Relaxed structures: Pb3Ti2SnO9

One point defect at a time was put into Pb3Ti2SnO9: O vacancy (site 6 of 6); Sn-on-Pb antisite (8-fold site). The perfect cell has 30 atoms. Its lattice was held, and the atoms relaxed.

A neutral Sn-on-Pb antisite (8-fold site) in Pb3Ti2SnO9 (P4mm), 30-atom cell, relaxed in PBEsol (VASP):
{"group": "I4mm", "cell": {"a": 5.577, "c": 24.855}, "sites": [["O", "4b", 0, 0.5, 0.0021], ["O", "4b", 0, 0.5, 0.1651], ["O", "4b", 0, 0.5, 0.3423], ["O", "8c", 0.2466, 0.2466, 0.4201], ["O", "8c", 0.2486, 0.2486, 0.7431], ["O", "8c", 0.2498, 0.2498, 0.0821], ["Pb", "2a", 0, 0, 0.0191], ["Pb", "2a", 0, 0, 0.1802], ["Pb", "2a", 0, 0, 0.5189], ["Pb", "2a", 0, 0, 0.6797], ["Pb", "2a", 0, 0, 0.8568], ["Sn", "2a", 0, 0, 0.3634], ["Sn", "4b", 0, 0.5, 0.2625], ["Ti", "4b", 0, 0.5, 0.0934], ["Ti", "4b", 0, 0.5, 0.4301]]}
